Relaxed structures: Cs4SSe

In Cs4SSe, a fraction x of the Cs atoms was replaced by K. Every composition used one cell of 12 atoms with 8 of these sites, and the atoms and the lattice relaxed.

Cs5K3S2Se2 (Cm), relaxed in PBEsol:
{"group": "Cm", "cell": {"a": 18.591, "b": 5.617, "c": 9.707, "beta": 99.98}, "sites": [["Cs", "2a", 0.1872, 0, 0.0624], ["Cs", "2a", 0.1953, 0.5, 0.5659], ["Cs", "2a", 0.3091, 0, 0.4324], ["Cs", "2a", 0.4328, 0, 0.8094], ["Cs", "2a", 0.4347, 0.5, 0.3134], ["K", "2a", 0.0664, 0.5, 0.1871], ["K", "2a", 0.0684, 0, 0.6904], ["K", "2a", 0.3066, 0.5, 0.9406], ["S", "2a", 0.2465, 0.5, 0.2396], ["S", "2a", 0.2476, 0, 0.7573], ["Se", "2a", 0.0079, 0.5, 0.5014], ["Se", "2a", 0.4974, 0.5, 0.9999]]}

Cs2K2SSe (R3m), relaxed in r2SCAN:
{"group": "R3m", "cell": {"a": 5.648, "c": 27.665}, "sites": [["Cs", "3a", 0, 0, 0.3776], ["Cs", "3a", 0, 0, 0.8724], ["K", "3a", 0, 0, 0.1275], ["K", "3a", 0, 0, 0.6224], ["S", "3a", 0, 0, 0.5007], ["Se", "3a", 0, 0, 0.9993]]}

Cs2K2SSe (started in R3m), relaxed in PBEsol:
{"group": "Cm", "cell": {"a": 9.64, "b": 5.566, "c": 9.641, "beta": 109.48}, "sites": [["Cs", "2a", 0.3724, 0.5, 0.6173], ["Cs", "2a", 0.3776, 0, 0.1329], ["K", "2a", 0.1225, 0.5, 0.8675], ["K", "2a", 0.1275, 0, 0.3823], ["S", "2a", 0.0006, 0.5, 0.5019], ["Se", "2a", 0.4994, 0.5, 0.9981]]}

CsK3SSe (R3m), relaxed in r2SCAN:
{"group": "R3m", "cell": {"a": 5.465, "c": 27.145}, "sites": [["Cs", "3a", 0, 0, 0.1276], ["K", "3a", 0, 0, 0.3749], ["K", "3a", 0, 0, 0.6214], ["K", "3a", 0, 0, 0.8746], ["S", "3a", 0, 0, 0.5051], ["Se", "3a", 0, 0, 0.9965]]}

CsK3SSe (R3m), relaxed in PBEsol:
{"group": "R3m", "cell": {"a": 5.406, "c": 26.771}, "sites": [["Cs", "3a", 0, 0, 0.8723], ["K", "3a", 0, 0, 0.1255], ["K", "3a", 0, 0, 0.3785], ["K", "3a", 0, 0, 0.6249], ["S", "3a", 0, 0, 0.4956], ["Se", "3a", 0, 0, 0.0032]]}
